Crystal record: LuFe4Zn8 (Fmm2)

The starting structure is that of YCu4Al8 (I4/mmm), with Cu replaced by Fe, Y replaced by Lu, and Al replaced by Zn.

VASP relaxed the atoms and the lattice in PBE, with PBE PAW potentials (Fe_pv, Zn, Lu_3), a 520 eV cutoff, Gaussian smearing of 0.1 eV and 6×6×2 k-points along the computed cell's own vectors. The spins are collinear and spin–orbit coupling is left out, so no moment has an orbital part. An atom's moment is the part within a sphere round it, so the atoms' moments needn't add up to the cell's. In a test, such moments on V to Ni lay typically 0.2 to 0.4 μB from measured ordered moments. In a test, a search of spin orders like the one below ended with antiparallel spins for three in four known antiferromagnets, and with parallel ones for seven in eight ferromagnets.

Computing times, on virtual CPUs of a shared Intel Xeon server
Method | k-points | Work | Runs | Total CPU time
PBE (VASP) | 6×6×2 | 1 cell of 26 atoms, relaxed | 9 | 15 h
A total includes any relaxation, mostly from another method's geometry, and further runs for band edges, spin states, other properties or references, whose cells and meshes can differ.

The relaxed crystal lies within 0.1 Å of the higher symmetry I4/mmm. In a test of crystals so near a higher symmetry, about one in twenty had stopped over 1 meV per atom short of its minimum. The PBE formation energy is against the pure elements, each relaxed by the same method, and has no fitted corrections. In a test on known compounds, such values lay typically 0.05 eV per atom from measured enthalpies, and over 0.18 in one case of ten. It doesn't show whether the crystal is stable against other compounds.

Net spin moment of the 26-atom cell: PBE gives 0.00 μB
Formation energy: PBE gives −0.081 eV/atom
Volume: PBE gives 14.60 Å³ per atom

In PBE the state given has antiparallel spins that cancel, and no gap or one of under 0.1 eV. Its spins started with sizes of 3 μB on Fe. The cell was doubled to hold this order. The crystal was first relaxed from a start with parallel spins, and two other patterns of signs were then tried at that geometry. The lower lay 10 meV per atom of Fe below the first state, so it was relaxed in its turn and is the one given. The first had parallel spins, with a net moment of 14.00 μB for this cell. An order that wasn't tried may lie lower. The relaxation kept the symmetry of the atoms and their starting spins. Any distortions of under 0.02 Å were then averaged out. The crystal started in the space group I4/mmm and ended in Fmm2. That change may belong to this one state at 0 K, and need not be seen in a sample.

The crystal is orthorhombic (Fmm2). Its 26-atom cell in fractional coordinates:
a, b, c = 5.053, 6.616, 12.284 Å; α, β, γ = 90°, 90°, 67.55°
Fe 0.5 0.5 0.0009
Fe 0.749 0 0.749
Fe 0.251 0 0.749
Fe 0 0.5 0.0009
Fe 0 0.5 0.5009
Fe 0.249 0 0.249
Fe 0.751 0 0.249
Fe 0.5 0.5 0.5009
Zn 0.3315 0.3369 0.6675
Zn 0.832 0.336 0.8325
Zn 0.6685 0.6631 0.6675
Zn 0.168 0.664 0.8325
Zn 0.6122 0.7755 0.8877
Zn 0.1118 0.7764 0.612
Zn 0.3878 0.2245 0.8877
Zn 0.8882 0.2236 0.612
Zn 0.8315 0.3369 0.1675
Zn 0.332 0.336 0.3325
Zn 0.1685 0.6631 0.1675
Zn 0.668 0.664 0.3325
Zn 0.1122 0.7755 0.3877
Zn 0.6118 0.7764 0.112
Zn 0.8878 0.2245 0.3877
Zn 0.3882 0.2236 0.112
Lu 0 0 0.0007
Lu 0.5 0 0.5007

Spin moments in μB, in the same order of atoms:
PBE: 2.04 2.07 2.07 2.04 −2.04 −2.07 −2.07 −2.04 0.01 −0.05 0.01 −0.05 −0.05 0.00 −0.05 0.00 −0.01 0.05 −0.01 0.05 0.05 0.00 0.05 0.00 −0.09 0.09